Relaxed structures: InGa2P3

In InGa2P3, every P atom was replaced by N or Sb. Each began in the structure of InGa2P3, and the atoms and the lattice relaxed within its symmetry.

InGa2N3 (I-4m2), relaxed in r2SCAN+D3(BJ):
{"group": "I-4m2", "cell": {"a": 3.275, "c": 14.053}, "sites": [["Ga", "4e", 0, 0, 0.1731], ["In", "2b", 0, 0, 0.5], ["N", "2d", 0, 0.5, 0.75], ["N", "4f", 0, 0.5, 0.0969]]}

InGa2Sb3 (I-4m2), relaxed in r2SCAN+D3(BJ):
{"group": "I-4m2", "cell": {"a": 4.411, "c": 18.753}, "sites": [["Ga", "4e", 0, 0, 0.1703], ["In", "2b", 0, 0, 0.5], ["Sb", "2d", 0, 0.5, 0.75], ["Sb", "4f", 0, 0.5, 0.0912]]}
